Magnetic moments of GdPrNi12P7 (P-6)

The starting structure is that of Pr2Ni12P7 (Pm), with the Pr on one of its sites replaced by Gd.

VASP relaxed the atoms and the lattice in PBE+U, with PBE PAW potentials (P, Ni_pv, Pr_3, Gd), a 520 eV cutoff, Gaussian smearing of 0.1 eV, U = 6 eV on Gd f and 4×7×4 k-points along the computed cell's own vectors. The spins are collinear and spin–orbit coupling is left out, so no moment has an orbital part. An atom's moment is the part within a sphere round it, so the atoms' moments needn't add up to the cell's.

Computing times, on virtual CPUs of a shared Intel Xeon server
Method | k-points | Work | Runs | Total CPU time
PBE+U (VASP) | 4×7×4 | 1 cell of 21 atoms, relaxed | 3 | 2.6 h
A total includes any relaxation, mostly from another method's geometry, and further runs for band edges, spin states, other properties or references, whose cells and meshes can differ.

The 4f electrons of Pr are frozen in the core, as in Pr³⁺, so no computed moment includes theirs. By Hund's rules the free ion has 3.2 μB, from spin and orbit together, and a crystal's field can lower that. The PBE+U formation energy is against the pure elements, each relaxed by the same method, and has no fitted corrections. In a test on known compounds, such values lay typically 0.05 eV per atom from measured enthalpies, and over 0.18 in one case of ten. It doesn't show whether the crystal is stable against other compounds.

The crystal is hexagonal, P-6 (No. 174), with a = 9.068 Å, c = 3.734 Å. These and the sites are of the conventional cell, and the computed one has 21 atoms.

Element | Site | Position | Spin moment in PBE+U, without the 4f electrons of Pr (μB)
P | 3j | 0.1075, 0.4007, 0 | 0.00
P | 3k | 0.4031, 0.2973, 1/2 | −0.01
P | 1a | 0, 0, 0 | 0.00
Ni | 3j | 0.0572, 0.6239, 0 | −0.01
Ni | 3j | 0.2731, 0.1248, 0 | 0.00
Ni | 3k | 0.4286, 0.0517, 1/2 | 0.00
Ni | 3k | 0.1192, 0.2139, 1/2 | 0.00
Pr | 1d | 1/3, 2/3, 1/2 | 0.00
Gd | 1e | 2/3, 1/3, 0 | 6.89

Net spin moment of the 21-atom cell, without the 4f electrons of Pr: PBE+U gives 7.09 μB
Formation energy: PBE+U gives −0.750 eV/atom
Volume: PBE+U gives 12.66 Å³ per atom

In PBE+U the state given has parallel spins, and no gap or one of under 0.1 eV. Its spins started with sizes of 1.5 μB on Ni and 7 μB on Gd. The crystal was first relaxed from a start with the spin of Gd opposed to those of the 3d metals, and one other pattern of signs was then tried at that geometry. That ended with much the same moments as the first. An order that wasn't tried may lie lower. The relaxation kept the symmetry of the atoms and their starting spins. Any distortions of under 0.02 Å were then averaged out. The crystal started in the space group Pm and ended in P-6.